Relaxed structures: KNbO3

In KNbO3, one Nb atom in 7 was replaced by Ag, Cd or Pb. All runs used one cell of 35 atoms, in which the atoms and the lattice relaxed.

Ag substituting for Nb in KNbO3 (R3m), 1 in 7, relaxed in r2SCAN:
{"group": "R3", "cell": {"a": 14.945, "c": 6.921}, "sites": [["Ag", "3a", 0, 0, 0.4917], ["K", "3a", 0, 0, 0.9922], ["K", "9b", 0.0473, 0.2355, 0.6578], ["K", "9b", 0.1446, 0.7137, 0.9952], ["Nb", "9b", 0.0506, 0.2399, 0.1594], ["Nb", "9b", 0.1448, 0.7162, 0.4981], ["O", "9b", 0.0204, 0.6177, 0.3181], ["O", "9b", 0.0231, 0.1206, 0.3223], ["O", "9b", 0.0693, 0.3541, 0.9955], ["O", "9b", 0.0738, 0.8583, 0.99], ["O", "9b", 0.1203, 0.0971, 0.66], ["O", "9b", 0.1664, 0.3334, 0.3234], ["O", "9b", 0.1917, 0.4512, 0.6586]]}

Ag substituting for Nb in KNbO3 (R3m), 1 in 7, relaxed in PBEsol:
{"group": "R3", "cell": {"a": 14.898, "c": 6.899}, "sites": [["Ag", "3a", 0, 0, 0.492], ["K", "3a", 0, 0, 0.992], ["K", "9b", 0.0473, 0.2361, 0.6571], ["K", "9b", 0.1444, 0.7139, 0.9936], ["Nb", "9b", 0.0495, 0.2386, 0.1571], ["Nb", "9b", 0.1443, 0.7162, 0.4937], ["O", "9b", 0, 0.5, 0.9919], ["O", "9b", 0.0208, 0.6181, 0.3201], ["O", "9b", 0.0233, 0.1204, 0.3232], ["O", "9b", 0.0694, 0.3541, 0.9971], ["O", "9b", 0.0737, 0.8582, 0.9906], ["O", "9b", 0.1204, 0.0971, 0.6607], ["O", "9b", 0.1916, 0.4512, 0.66]]}

Ag substituting for Nb in KNbO3 (R3m), 1 in 7, relaxed in r2SCAN+rVV10:
{"group": "R3", "cell": {"a": 14.898, "c": 6.9}, "sites": [["Ag", "3a", 0, 0, 0.5083], ["K", "3a", 0, 0, 0.0081], ["K", "9b", 0.0471, 0.8113, 0.6722], ["K", "9b", 0.1449, 0.431, 0.0091], ["Nb", "9b", 0.0494, 0.8111, 0.1707], ["Nb", "9b", 0.144, 0.4274, 0.508], ["O", "9b", 0.0001, 0.5, 0.009], ["O", "9b", 0.021, 0.4028, 0.3375], ["O", "9b", 0.0233, 0.9033, 0.3399], ["O", "9b", 0.0695, 0.7153, 0.014], ["O", "9b", 0.0736, 0.2155, 0.0074], ["O", "9b", 0.1203, 0.0232, 0.6772], ["O", "9b", 0.1915, 0.7402, 0.6765]]}

Cd substituting for Nb in KNbO3 (R3m), 1 in 7, spin-polarized, relaxed in r2SCAN:
{"group": "R3", "cell": {"a": 15.261, "c": 7.072}, "sites": [["Cd", "3a", 0, 0, 0.5115], ["K", "3a", 0, 0, 0.0036], ["K", "9b", 0.0466, 0.8125, 0.6688], ["K", "9b", 0.1458, 0.4316, 0.0048], ["Nb", "9b", 0.047, 0.8149, 0.1656], ["Nb", "9b", 0.1404, 0.4252, 0.4933], ["O", "9b", 0.0227, 0.8935, 0.3301], ["O", "9b", 0.0232, 0.4018, 0.354], ["O", "9b", 0.0655, 0.7088, 0.0033], ["O", "9b", 0.0753, 0.2193, 0.0123], ["O", "9b", 0.1274, 0.0246, 0.702], ["O", "9b", 0.1667, 0.3344, 0.3423], ["O", "9b", 0.1854, 0.7392, 0.6788]]}

Cd substituting for Nb in KNbO3 (R3m), 1 in 7, spin-polarized, relaxed in r2SCAN+rVV10:
{"group": "R3", "cell": {"a": 15.197, "c": 7.087}, "sites": [["Cd", "3a", 0, 0, 0.5112], ["K", "3a", 0, 0, 0.9974], ["K", "9b", 0.0474, 0.8133, 0.6698], ["K", "9b", 0.144, 0.4287, 0.0025], ["Nb", "9b", 0.0501, 0.8191, 0.1626], ["Nb", "9b", 0.1404, 0.4243, 0.4888], ["O", "9b", 0.0143, 0.8861, 0.3368], ["O", "9b", 0.0231, 0.4034, 0.3546], ["O", "9b", 0.0673, 0.7092, 0.014], ["O", "9b", 0.0686, 0.2128, 0.0186], ["O", "9b", 0.1273, 0.0247, 0.7006], ["O", "9b", 0.165, 0.3334, 0.3378], ["O", "9b", 0.1775, 0.7342, 0.6712]]}

Pb substituting for Nb in KNbO3 (R3m), 1 in 7, spin-polarized, relaxed in r2SCAN:
{"group": "R3", "cell": {"a": 15.135, "c": 7.017}, "sites": [["K", "3a", 0, 0, 0.9928], ["K", "9b", 0.0481, 0.237, 0.6639], ["K", "9b", 0.1419, 0.7134, 0.9982], ["Nb", "9b", 0.049, 0.2416, 0.1711], ["Nb", "9b", 0.1434, 0.7124, 0.5073], ["O", "9b", 0.0018, 0.499, 0.9861], ["O", "9b", 0.0219, 0.6202, 0.3208], ["O", "9b", 0.0223, 0.1234, 0.3085], ["O", "9b", 0.0689, 0.3555, 0.9829], ["O", "9b", 0.073, 0.8561, 0.9877], ["O", "9b", 0.127, 0.1027, 0.6635], ["O", "9b", 0.1907, 0.449, 0.6538], ["Pb", "3a", 0, 0, 0.4948]]}

Pb substituting for Nb in KNbO3 (R3m), 1 in 7, spin-polarized, relaxed in PBEsol:
{"group": "R3", "cell": {"a": 15.087, "c": 6.99}, "sites": [["K", "3a", 0, 0, 0.0075], ["K", "9b", 0.0468, 0.8087, 0.6692], ["K", "9b", 0.1442, 0.4295, 0.0035], ["Nb", "9b", 0.0467, 0.81, 0.1607], ["Nb", "9b", 0.1411, 0.4245, 0.4993], ["O", "9b", 0.0218, 0.4018, 0.3494], ["O", "9b", 0.0238, 0.8969, 0.335], ["O", "9b", 0.0681, 0.7127, 0.0115], ["O", "9b", 0.0748, 0.218, 0.0115], ["O", "9b", 0.1238, 0.0221, 0.6917], ["O", "9b", 0.1657, 0.3344, 0.3458], ["O", "9b", 0.1894, 0.7402, 0.6781], ["Pb", "3a", 0, 0, 0.5063]]}

Pb substituting for Nb in KNbO3 (R3m), 1 in 7, spin-polarized, relaxed in r2SCAN+rVV10:
{"group": "R3", "cell": {"a": 15.082, "c": 6.99}, "sites": [["K", "3a", 0, 0, 0.0076], ["K", "9b", 0.0468, 0.8089, 0.6693], ["K", "9b", 0.1443, 0.4296, 0.0038], ["Nb", "9b", 0.0463, 0.81, 0.161], ["Nb", "9b", 0.1411, 0.4251, 0.4978], ["O", "9b", 0.0221, 0.4021, 0.3496], ["O", "9b", 0.0241, 0.8975, 0.3357], ["O", "9b", 0.0683, 0.7128, 0.0115], ["O", "9b", 0.0747, 0.2177, 0.0118], ["O", "9b", 0.1235, 0.0224, 0.6908], ["O", "9b", 0.1658, 0.3346, 0.3461], ["O", "9b", 0.1894, 0.7399, 0.6784], ["Pb", "3a", 0, 0, 0.5059]]}
